Relaxed structures: Ti5In2Bi

In Ti5In2Bi, a fraction x of the Bi atoms was replaced by As. Every composition used one cell of 24 atoms with 3 of these sites, and the atoms and the lattice relaxed.

Ti5In2Bi (Fmmm), relaxed in r2SCAN:
{"group": "Fmmm", "cell": {"a": 5.95, "b": 5.952, "c": 16.955}, "sites": [["Bi", "4b", 0, 0, 0.5], ["In", "8i", 0, 0, 0.2487], ["Ti", "4a", 0, 0, 0], ["Ti", "16j", 0.25, 0.25, 0.123]]}

Ti5In2Bi (Fmmm), relaxed in PBEsol:
{"group": "Fmmm", "cell": {"a": 5.905, "b": 5.909, "c": 16.747}, "sites": [["Bi", "4b", 0, 0, 0.5], ["In", "8i", 0, 0, 0.2486], ["Ti", "4a", 0, 0, 0], ["Ti", "16j", 0.25, 0.25, 0.1227]]}

Ti15In6Bi2As (Fmmm), relaxed in PBEsol:
{"group": "Fmmm", "cell": {"a": 5.872, "b": 16.523, "c": 17.596}, "sites": [["As", "4b", 0, 0, 0.5], ["Bi", "8i", 0, 0, 0.1695], ["In", "8h", 0, 0.2467, 0], ["In", "16m", 0, 0.2495, 0.3353], ["Ti", "4a", 0, 0, 0], ["Ti", "8i", 0, 0, 0.3395], ["Ti", "16k", 0.25, 0.1242, 0.25], ["Ti", "32p", 0.2412, 0.1174, 0.42]]}

Ti15In6BiAs2 (Fmmm), relaxed in PBEsol:
{"group": "Fmmm", "cell": {"a": 5.826, "b": 16.321, "c": 17.447}, "sites": [["As", "8i", 0, 0, 0.3345], ["Bi", "4a", 0, 0, 0], ["In", "8h", 0, 0.2495, 0], ["In", "16m", 0, 0.2475, 0.1678], ["Ti", "4b", 0, 0, 0.5], ["Ti", "8i", 0, 0, 0.1712], ["Ti", "16k", 0.25, 0.1136, 0.25], ["Ti", "32p", 0.241, 0.1176, 0.4131]]}

Ti5In2As (Fmmm), relaxed in r2SCAN:
{"group": "Fmmm", "cell": {"a": 5.793, "b": 5.794, "c": 16.46}, "sites": [["As", "4b", 0, 0, 0.5], ["In", "8i", 0, 0, 0.2486], ["Ti", "4a", 0, 0, 0], ["Ti", "16j", 0.25, 0.25, 0.1139]]}

Ti5In2As (Fmmm), relaxed in PBEsol:
{"group": "Fmmm", "cell": {"a": 5.763, "b": 5.764, "c": 16.173}, "sites": [["As", "4b", 0, 0, 0.5], ["In", "8i", 0, 0, 0.2484], ["Ti", "4a", 0, 0, 0], ["Ti", "16j", 0.25, 0.25, 0.1132]]}
